Relaxed structures: Cu2Al3

In Cu2Al3, one Cu atom in 12 was replaced by Ni or Zn. All runs used one cell of 30 atoms, in which the atoms and the lattice relaxed.

Cu2Al3 (P-3m1), relaxed in r2SCAN+rVV10:
{"group": "P-3m1", "cell": {"a": 4.091, "c": 4.983}, "sites": [["Al", "1a", 0, 0, 0], ["Al", "2d", "1/3", "2/3", 0.3503], ["Cu", "2d", "1/3", "2/3", 0.8406]]}

Ni substituting for Cu in Cu2Al3 (P-3m1), 1 in 12, relaxed in r2SCAN:
{"group": "P31m", "cell": {"a": 7.097, "c": 9.942}, "sites": [["Al", "1a", 0, 0, 0.3209], ["Al", "1a", 0, 0, 0.8281], ["Al", "2b", "1/3", "2/3", 0.3231], ["Al", "2b", "1/3", "2/3", 0.8254], ["Al", "3c", 0, 0.3267, 0.1735], ["Al", "3c", 0, 0.3329, 0.6754], ["Al", "3c", 0, 0.6672, 0.4989], ["Al", "3c", 0, 0.6708, 0.0051], ["Cu", "1a", 0, 0, 0.58], ["Cu", "2b", "1/3", "2/3", 0.0787], ["Cu", "2b", "1/3", "2/3", 0.5788], ["Cu", "3c", 0, 0.3337, 0.4203], ["Cu", "3c", 0, 0.336, 0.9209], ["Ni", "1a", 0, 0, 0.0765]]}

Ni substituting for Cu in Cu2Al3 (P-3m1), 1 in 12, relaxed in PBEsol:
{"group": "P31m", "cell": {"a": 7.088, "c": 9.926}, "sites": [["Al", "1a", 0, 0, 0.3205], ["Al", "1a", 0, 0, 0.8275], ["Al", "2b", "1/3", "2/3", 0.3225], ["Al", "2b", "1/3", "2/3", 0.8248], ["Al", "3c", 0, 0.3268, 0.1741], ["Al", "3c", 0, 0.3328, 0.6761], ["Al", "3c", 0, 0.6672, 0.4989], ["Al", "3c", 0, 0.6708, 0.0052], ["Cu", "1a", 0, 0, 0.5791], ["Cu", "2b", "1/3", "2/3", 0.0777], ["Cu", "2b", "1/3", "2/3", 0.5779], ["Cu", "3c", 0, 0.3337, 0.4211], ["Cu", "3c", 0, 0.3361, 0.9218], ["Ni", "1a", 0, 0, 0.0757]]}

Ni substituting for Cu in Cu2Al3 (P-3m1), 1 in 12, relaxed in r2SCAN+rVV10:
{"group": "P31m", "cell": {"a": 7.082, "c": 9.92}, "sites": [["Al", "1a", 0, 0, 0.3209], ["Al", "1a", 0, 0, 0.8279], ["Al", "2b", "1/3", "2/3", 0.323], ["Al", "2b", "1/3", "2/3", 0.8253], ["Al", "3c", 0, 0.3268, 0.1737], ["Al", "3c", 0, 0.3329, 0.6756], ["Al", "3c", 0, 0.6672, 0.499], ["Al", "3c", 0, 0.6708, 0.0051], ["Cu", "1a", 0, 0, 0.5797], ["Cu", "2b", "1/3", "2/3", 0.0784], ["Cu", "2b", "1/3", "2/3", 0.5785], ["Cu", "3c", 0, 0.3337, 0.4205], ["Cu", "3c", 0, 0.336, 0.9212], ["Ni", "1a", 0, 0, 0.0763]]}

Ni substituting for Cu in Cu2Al3 (P-3m1), 1 in 12, relaxed in HSE06:
{"group": "P31m", "cell": {"a": 7.136, "c": 9.982}, "sites": [["Al", "1a", 0, 0, 0.32], ["Al", "1a", 0, 0, 0.8286], ["Al", "2b", "1/3", "2/3", 0.3218], ["Al", "2b", "1/3", "2/3", 0.8244], ["Al", "3c", 0, 0.3261, 0.174], ["Al", "3c", 0, 0.3326, 0.6763], ["Al", "3c", 0, 0.6674, 0.4988], ["Al", "3c", 0, 0.6723, 0.006], ["Cu", "1a", 0, 0, 0.5794], ["Cu", "2b", "1/3", "2/3", 0.0771], ["Cu", "2b", "1/3", "2/3", 0.5774], ["Cu", "3c", 0, 0.3338, 0.4212], ["Cu", "3c", 0, 0.3373, 0.9218], ["Ni", "1a", 0, 0, 0.0764]]}

Zn substituting for Cu in Cu2Al3 (P-3m1), 1 in 12, relaxed in r2SCAN:
{"group": "P31m", "cell": {"a": 7.124, "c": 10.024}, "sites": [["Al", "1a", 0, 0, 0.3299], ["Al", "1a", 0, 0, 0.8211], ["Al", "2b", "1/3", "2/3", 0.3267], ["Al", "2b", "1/3", "2/3", 0.8241], ["Al", "3c", 0, 0.3341, 0.6747], ["Al", "3c", 0, 0.3418, 0.1772], ["Al", "3c", 0, 0.6614, 0.9944], ["Al", "3c", 0, 0.6663, 0.501], ["Cu", "1a", 0, 0, 0.5799], ["Cu", "2b", "1/3", "2/3", 0.0808], ["Cu", "2b", "1/3", "2/3", 0.5808], ["Cu", "3c", 0, 0.3301, 0.9192], ["Cu", "3c", 0, 0.3334, 0.4203], ["Zn", "1a", 0, 0, 0.0838]]}

Zn substituting for Cu in Cu2Al3 (P-3m1), 1 in 12, relaxed in PBEsol:
{"group": "P31m", "cell": {"a": 7.117, "c": 10.019}, "sites": [["Al", "1a", 0, 0, 0.3293], ["Al", "1a", 0, 0, 0.8205], ["Al", "2b", "1/3", "2/3", 0.3261], ["Al", "2b", "1/3", "2/3", 0.8235], ["Al", "3c", 0, 0.3342, 0.6753], ["Al", "3c", 0, 0.3418, 0.1778], ["Al", "3c", 0, 0.6615, 0.9942], ["Al", "3c", 0, 0.6664, 0.501], ["Cu", "1a", 0, 0, 0.5789], ["Cu", "2b", "1/3", "2/3", 0.0797], ["Cu", "2b", "1/3", "2/3", 0.5798], ["Cu", "3c", 0, 0.3301, 0.9202], ["Cu", "3c", 0, 0.3335, 0.4215], ["Zn", "1a", 0, 0, 0.0831]]}

Zn substituting for Cu in Cu2Al3 (P-3m1), 1 in 12, relaxed in r2SCAN+rVV10:
{"group": "P31m", "cell": {"a": 7.109, "c": 10.005}, "sites": [["Al", "1a", 0, 0, 0.3298], ["Al", "1a", 0, 0, 0.8211], ["Al", "2b", "1/3", "2/3", 0.3266], ["Al", "2b", "1/3", "2/3", 0.824], ["Al", "3c", 0, 0.3341, 0.6748], ["Al", "3c", 0, 0.3417, 0.1772], ["Al", "3c", 0, 0.6615, 0.9945], ["Al", "3c", 0, 0.6663, 0.501], ["Cu", "1a", 0, 0, 0.5797], ["Cu", "2b", "1/3", "2/3", 0.0806], ["Cu", "2b", "1/3", "2/3", 0.5806], ["Cu", "3c", 0, 0.3301, 0.9195], ["Cu", "3c", 0, 0.3334, 0.4206], ["Zn", "1a", 0, 0, 0.0835]]}

Zn substituting for Cu in Cu2Al3 (P-3m1), 1 in 12, relaxed in HSE06:
{"group": "P31m", "cell": {"a": 7.173, "c": 10.079}, "sites": [["Al", "1a", 0, 0, 0.3286], ["Al", "1a", 0, 0, 0.8191], ["Al", "2b", "1/3", "2/3", 0.3257], ["Al", "2b", "1/3", "2/3", 0.8231], ["Al", "3c", 0, 0.3342, 0.6759], ["Al", "3c", 0, 0.3423, 0.1786], ["Al", "3c", 0, 0.6603, 0.9938], ["Al", "3c", 0, 0.6662, 0.501], ["Cu", "1a", 0, 0, 0.5781], ["Cu", "2b", "1/3", "2/3", 0.0798], ["Cu", "2b", "1/3", "2/3", 0.5797], ["Cu", "3c", 0, 0.3291, 0.9207], ["Cu", "3c", 0, 0.3334, 0.4219], ["Zn", "1a", 0, 0, 0.0821]]}
